Relaxed structures: Ca2Zn3GaGe4

One point defect at a time was put into Ca2Zn3GaGe4: Zn vacancy (5-fold site); Zn-on-Ge antisite (site 3 of 3); C interstitial. The perfect cell has 30 atoms. Its lattice was held, and the atoms relaxed.

Ca2Zn3GaGe4 (P-4m2), relaxed in r2SCAN:
{"group": "P-4m2", "cell": {"a": 4.345, "c": 10.383}, "sites": [["Ca", "2g", 0, 0.5, 0.2583], ["Ga", "1b", 0.5, 0.5, 0], ["Ge", "1c", 0.5, 0.5, 0.5], ["Ge", "1d", 0, 0, 0.5], ["Ge", "2g", 0, 0.5, 0.864], ["Zn", "1a", 0, 0, 0], ["Zn", "2g", 0, 0.5, 0.6308]]}

Ca2Zn3GaGe4 (P-4m2), relaxed in PBEsol:
{"group": "P-4m2", "cell": {"a": 4.318, "c": 10.337}, "sites": [["Ca", "2g", 0, 0.5, 0.2558], ["Ga", "1b", 0.5, 0.5, 0], ["Ge", "1c", 0.5, 0.5, 0.5], ["Ge", "1d", 0, 0, 0.5], ["Ge", "2g", 0, 0.5, 0.8641], ["Zn", "1a", 0, 0, 0], ["Zn", "2g", 0, 0.5, 0.6314]]}

Ca2Zn3GaGe4 (P-4m2), relaxed in r2SCAN+D3(BJ)-ATM:
{"group": "P-4m2", "cell": {"a": 4.321, "c": 10.343}, "sites": [["Ca", "2g", 0, 0.5, 0.2582], ["Ga", "1b", 0.5, 0.5, 0], ["Ge", "1c", 0.5, 0.5, 0.5], ["Ge", "1d", 0, 0, 0.5], ["Ge", "2g", 0, 0.5, 0.8638], ["Zn", "1a", 0, 0, 0], ["Zn", "2g", 0, 0.5, 0.6308]]}

A neutral Zn vacancy (5-fold site) in Ca2Zn3GaGe4 (P-4m2), 30-atom cell, relaxed in r2SCAN:
29
Lattice="-4.3448 4.3448 0 -4.3448 -8.6895 0 0 0 10.3826" pbc="T T T"
Ge -6.51 0.007 1.409
Ge -2.179 -0.007 1.409
Ge -6.517 -4.345 1.451
Ca -4.345 -6.517 2.61
Ca -4.385 -2.204 2.704
Ca -4.305 2.204 2.704
Zn -2.18 -4.342 3.823
Zn -2.165 -0.003 3.823
Zn -6.517 -4.345 3.88
Ge -2.172 -2.172 5.197
Ge -4.345 0 5.191
Ge -4.368 -8.498 5.28
Ge -6.329 -6.545 5.275
Ge -4.322 -4.536 5.28
Ge -6.705 -2.144 5.275
Zn -4.4 -2.222 6.513
Zn -4.289 2.222 6.513
Ca -2.212 -4.376 7.71
Ca -6.517 -4.345 7.703
Ca -2.133 0.031 7.71
Ge -4.345 -6.517 8.768
Ge -4.37 -2.186 8.96
Ge -4.32 2.186 8.96
Zn -4.331 -8.633 10.364
Ga -6.438 -6.507 10.363
Zn -4.359 -4.401 10.364
Ga -6.596 -2.182 10.363
Ga -2.172 -2.172 10.363
Zn -4.345 0 10.368

A neutral Zn vacancy (5-fold site) in Ca2Zn3GaGe4 (P-4m2), 30-atom cell, relaxed in PBEsol:
29
Lattice="-4.3184 4.3184 0 -4.3184 -8.6368 0 0 0 10.3372" pbc="T T T"
Zn -4.318 0 0.003
Ge -6.478 -4.318 1.428
Ge -6.482 -0.01 1.406
Ge -2.155 0.01 1.406
Ca -4.318 -6.478 2.6
Ca -4.355 -2.188 2.666
Ca -4.282 2.188 2.666
Zn -2.188 -4.339 3.816
Zn -2.13 0.02 3.816
Zn -6.478 -4.318 3.852
Ge -2.159 -2.159 5.165
Ge -4.318 0 5.161
Ge -4.322 -8.45 5.286
Ge -6.293 -6.486 5.283
Ge -4.315 -4.505 5.286
Ge -6.663 -2.151 5.283
Zn -4.366 -2.202 6.496
Zn -4.271 2.202 6.496
Ca -6.478 -4.318 7.706
Ca -2.169 -4.322 7.701
Ca -2.149 0.004 7.701
Ge -4.318 -6.478 8.616
Ge -4.344 -2.173 8.931
Ge -4.293 2.173 8.931
Zn -4.306 -8.56 10.295
Ga -6.37 -6.466 10.288
Zn -4.331 -4.395 10.295
Ga -6.586 -2.171 10.288
Ga -2.159 -2.159 10.335

A neutral Zn vacancy (5-fold site) in Ca2Zn3GaGe4 (P-4m2), 30-atom cell, relaxed in r2SCAN+D3(BJ)-ATM:
29
Lattice="-4.3208 4.3208 0 -4.3208 -8.6417 0 0 0 10.3427" pbc="T T T"
Ge -6.481 -4.321 1.447
Ge -6.476 0.005 1.406
Ge -2.166 -0.005 1.406
Ca -4.321 -6.481 2.602
Ca -4.359 -2.191 2.69
Ca -4.283 2.191 2.69
Zn -2.169 -4.32 3.808
Zn -2.152 -0.001 3.808
Zn -6.481 -4.321 3.864
Ge -2.16 -2.16 5.177
Ge -4.321 0 5.171
Ge -4.344 -8.449 5.265
Ge -6.292 -6.509 5.261
Ge -4.298 -4.514 5.265
Ge -6.671 -2.133 5.261
Zn -4.377 -2.21 6.49
Zn -4.265 2.21 6.49
Ca -6.481 -4.321 7.678
Ca -2.193 -4.346 7.684
Ca -2.127 0.025 7.684
Ge -4.321 -6.481 8.713
Ge -4.345 -2.174 8.924
Ge -4.297 2.174 8.924
Zn -4.307 -8.581 10.32
Ga -6.399 -6.471 10.318
Zn -4.335 -4.381 10.32
Ga -6.563 -2.17 10.318
Ga -2.16 -2.16 10.325
Zn -4.321 0 10.331

A neutral Zn-on-Ge antisite (site 3 of 3) in Ca2Zn3GaGe4 (P-4m2), 30-atom cell, relaxed in r2SCAN:
30
Lattice="-4.3448 4.3448 0 -4.3448 -8.6895 0 0 0 10.3826" pbc="T T T"
Ge -6.508 0.011 1.409
Ge -2.181 -0.011 1.409
Ge -6.517 -4.345 1.452
Ca -4.382 -2.197 2.637
Ca -4.307 2.197 2.637
Ca -4.345 -6.517 2.694
Zn -6.494 0.03 3.82
Zn -2.195 -0.03 3.82
Zn -6.517 -4.345 3.857
Ge -4.324 -4.337 5.185
Ge -2.172 -2.172 5.21
Ge -6.512 -2.148 5.179
Ge -4.345 0 5.208
Ge -0.021 -0.008 5.185
Ge -2.177 2.148 5.179
Zn -4.345 -6.517 6.579
Zn -4.345 -2.17 6.575
Zn -4.344 2.17 6.575
Ca -2.212 -4.379 7.73
Ca -6.517 -4.345 7.7
Ca -2.133 0.034 7.73
Zn -4.345 -6.517 8.939
Ge -4.363 -2.194 8.999
Ge -4.327 2.194 8.999
Ga -6.416 -6.505 10.342
Ga -6.618 -2.185 10.342
Zn -4.323 -8.63 10.379
Zn -4.367 -4.404 10.379
Ga -2.172 -2.172 10.363
Zn -4.345 0 10.378

A neutral Zn-on-Ge antisite (site 3 of 3) in Ca2Zn3GaGe4 (P-4m2), 30-atom cell, relaxed in PBEsol:
30
Lattice="-4.3184 4.3184 0 -4.3184 -8.6368 0 0 0 10.3372" pbc="T T T"
Ge -6.478 -4.318 1.442
Ge -6.472 0.007 1.403
Ge -2.165 -0.007 1.403
Ca -4.353 -2.182 2.615
Ca -4.284 2.182 2.615
Ca -4.318 -6.478 2.671
Zn -6.478 -4.318 3.836
Zn -6.457 0.029 3.801
Zn -2.18 -0.029 3.801
Ge -4.301 -4.31 5.163
Ge -2.159 -2.159 5.189
Ge -6.473 -2.138 5.156
Ge -4.318 0 5.185
Ge -0.018 -0.008 5.163
Ge -2.163 2.138 5.156
Zn -4.318 -6.478 6.547
Zn -4.321 -2.157 6.548
Zn -4.315 2.157 6.548
Ca -6.478 -4.318 7.678
Ca -2.194 -4.347 7.709
Ca -2.125 0.028 7.709
Zn -4.318 -6.478 8.897
Ge -4.342 -2.181 8.958
Ge -4.295 2.181 8.958
Zn -4.299 -8.582 10.331
Ga -6.378 -6.465 10.302
Zn -4.338 -4.373 10.331
Ga -6.577 -2.172 10.302
Ga -2.159 -2.159 10.32
Zn -4.318 0 10.33

A neutral Zn-on-Ge antisite (site 3 of 3) in Ca2Zn3GaGe4 (P-4m2), 30-atom cell, relaxed in r2SCAN+D3(BJ)-ATM:
30
Lattice="-4.3208 4.3208 0 -4.3208 -8.6417 0 0 0 10.3427" pbc="T T T"
Ge -6.481 -4.321 1.449
Ge -6.472 0.011 1.405
Ge -2.17 -0.011 1.405
Ca -4.357 -2.184 2.623
Ca -4.285 2.184 2.623
Ca -4.321 -6.481 2.677
Zn -6.481 -4.321 3.84
Zn -6.458 0.031 3.802
Zn -2.184 -0.031 3.802
Ge -4.3 -4.313 5.164
Ge -2.16 -2.16 5.191
Ge -6.477 -2.136 5.159
Ge -4.321 0 5.189
Ge -0.021 -0.008 5.164
Ge -2.164 2.136 5.159
Zn -4.321 -6.481 6.557
Zn -4.322 -2.158 6.552
Zn -4.32 2.158 6.552
Ca -2.199 -4.355 7.705
Ca -6.481 -4.321 7.674
Ca -2.122 0.034 7.705
Zn -4.321 -6.481 8.903
Ge -4.339 -2.183 8.962
Ge -4.303 2.183 8.962
Zn -4.299 -8.582 10.34
Ga -6.382 -6.468 10.302
Zn -4.343 -4.381 10.34
Ga -6.581 -2.174 10.302
Ga -2.16 -2.16 10.323
Zn -4.321 0 10.337

A neutral C interstitial in Ca2Zn3GaGe4 (P-4m2), 30-atom cell, relaxed in r2SCAN:
31
Lattice="-4.3448 4.3448 0 -4.3448 -8.6895 0 0 0 10.3826" pbc="T T T"
Ga -2.182 -2.12 0.05
Zn -0.205 -0.107 0.032
Zn -4.419 -0.018 0.05
Ga -6.447 -1.959 0.068
C -5.72 -5.199 0.631
Ge -2.166 -4.163 1.49
Ge -6.904 -4.004 1.475
Ge -2.349 -0.035 1.48
Ca -4.573 -6.255 2.579
Ca -4.464 -2.052 2.724
Ca -4.439 2.295 2.71
Zn -2.27 -4.228 3.882
Zn -6.671 -4.135 3.871
Zn -2.24 0.118 3.875
Ge -6.563 -6.374 5.215
Ge -4.46 -4.287 5.221
Ge -2.204 -2.092 5.241
Ge -6.492 -2.028 5.221
Ge -4.397 0.042 5.233
Ge -0.099 -0.013 5.218
Zn -4.307 -6.537 6.494
Zn -4.369 -2.163 6.618
Zn -4.348 2.2 6.616
Ca -6.492 0.003 7.668
Ca -2.173 -0.016 7.661
Ca -6.323 -4.576 8.11
Ge -4.038 -6.825 8.833
Ge -4.304 -2.249 9.033
Ge -4.318 2.097 9.031
Zn -4.069 -4.53 10.216
Ga -1.99 1.865 10.22

A neutral C interstitial in Ca2Zn3GaGe4 (P-4m2), 30-atom cell, relaxed in PBEsol:
31
Lattice="-4.3184 4.3184 0 -4.3184 -8.6368 0 0 0 10.3372" pbc="T T T"
Ga -2.162 -2.106 0.046
Zn -0.214 -0.123 0.034
Zn -4.39 -0.025 0.049
Ga -6.392 -1.941 0.069
C -5.68 -5.163 0.567
Ge -2.15 -4.136 1.5
Ge -6.861 -3.987 1.455
Ge -2.338 -0.037 1.494
Ca -4.558 -6.207 2.532
Ca -4.433 -2.038 2.716
Ca -4.415 2.274 2.702
Zn -6.624 -4.124 3.838
Zn -2.256 -4.214 3.875
Zn -2.216 0.114 3.871
Ge -6.529 -6.337 5.191
Ge -4.435 -4.252 5.198
Ge -2.196 -2.082 5.223
Ge -6.479 -2.034 5.207
Ge -0.083 0.015 5.206
Ge -4.37 0.05 5.213
Zn -4.313 -6.464 6.487
Zn -4.354 -2.136 6.588
Zn -4.327 2.201 6.588
Ca -6.453 0.008 7.641
Ca -2.164 -0.013 7.632
Ca -6.274 -4.554 8.108
Ge -3.997 -6.804 8.803
Ge -4.271 -2.231 8.986
Ge -4.292 2.078 8.986
Zn -4.017 -4.493 10.158
Ga -1.99 1.827 10.163

A neutral C interstitial in Ca2Zn3GaGe4 (P-4m2), 30-atom cell, relaxed in r2SCAN+D3(BJ)-ATM:
31
Lattice="-4.3208 4.3208 0 -4.3208 -8.6417 0 0 0 10.3427" pbc="T T T"
Zn -0.206 -0.108 0.034
Ga -2.171 -2.106 0.051
Ga -6.41 -1.946 0.07
Zn -4.395 -0.018 0.05
C -5.689 -5.168 0.62
Ge -2.156 -4.138 1.49
Ge -6.869 -3.978 1.472
Ge -2.338 -0.033 1.48
Ca -4.549 -6.22 2.568
Ca -4.438 -2.049 2.708
Ca -4.407 2.281 2.692
Zn -2.255 -4.207 3.867
Zn -6.63 -4.117 3.853
Zn -2.224 0.116 3.86
Ge -6.528 -6.341 5.197
Ge -4.434 -4.263 5.203
Ge -2.193 -2.082 5.221
Ge -6.459 -2.022 5.202
Ge -4.371 0.041 5.213
Ge -0.093 -0.01 5.199
Zn -4.287 -6.499 6.475
Zn -4.347 -2.149 6.596
Zn -4.327 2.189 6.593
Ca -6.457 0.003 7.641
Ca -2.161 -0.015 7.635
Ca -6.29 -4.549 8.072
Ge -4.015 -6.79 8.801
Ge -4.281 -2.233 8.997
Ge -4.298 2.087 8.994
Zn -4.041 -4.5 10.169
Ga -1.985 1.851 10.177
